Relaxed structures: CdZnSSe

The amount of Al in strained CdZnSSe was varied, by putting it in place of one Zn atom in cells of 32 and 16 atoms. In each cell the atoms and the lattice normal to the strained plane relaxed.

CdZnSSe (Pmm2), under +2% of biaxial strain in the (010) plane ({100} on the underlying tetragonal axes), relaxed in PBE (VASP):
{"group": "Pmm2", "cell": {"a": 4.059, "b": 4.156, "c": 6.004}, "sites": [["Cd", "1d", 0.5, 0.5, 0.5096], ["S", "1b", 0, 0.5, 0.7756], ["Se", "1c", 0.5, 0, 0.2281], ["Zn", "1a", 0, 0, 0.9866]]}

Al substituting for Zn in CdZnSSe (Pmm2), under +2% of biaxial strain in the (010) plane ({100} on the underlying tetragonal axes), 12.5% Al, relaxed in PBE (VASP):
{"group": "Fmm2", "cell": {"a": 16.339, "b": 16.625, "c": 12.007}, "sites": [["Al", "4a", 0, 0, 0.9931], ["Cd", "16e", 0.124, 0.1266, 0.2566], ["Cd", "16e", 0.1265, 0.1236, 0.754], ["S", "8c", 0, 0.1195, 0.8909], ["S", "8c", 0, 0.1258, 0.3887], ["S", "16e", 0.2499, 0.1249, 0.387], ["Se", "8d", 0.1223, 0, 0.1113], ["Se", "8d", 0.1258, 0, 0.612], ["Se", "16e", 0.1255, 0.2498, 0.6146], ["Zn", "4a", 0, 0, 0.4925], ["Zn", "8b", 0.25, 0.25, 0.4924], ["Zn", "8c", 0, 0.2485, 0.498], ["Zn", "8d", 0.2495, 0, 0.4894]]}

Al substituting for Zn in CdZnSSe (Pmm2), under +2% of biaxial strain in the (010) plane ({100} on the underlying tetragonal axes), 25% Al, relaxed in PBE (VASP):
16
Lattice="0 0 8.2013 -8.3124 0 0 -4.1562 -6.0035 -4.1006" pbc="T T T"
Se -4.156 -4.658 -2.078
Se -8.312 -4.648 -2.04
S -6.306 -1.313 0
S -2.007 -1.313 0
Al -8.312 -0.088 0
Zn -4.156 -0.036 0
Se -8.312 -4.648 2.04
Se -4.156 -4.658 2.078
Cd -6.266 -2.934 2.075
Cd -2.046 -2.934 2.075
S -6.229 -1.345 4.101
S -2.083 -1.345 4.101
Zn -8.312 -0.143 4.101
Zn -4.156 -0.091 4.101
Cd -6.266 -2.934 6.126
Cd -2.046 -2.934 6.126
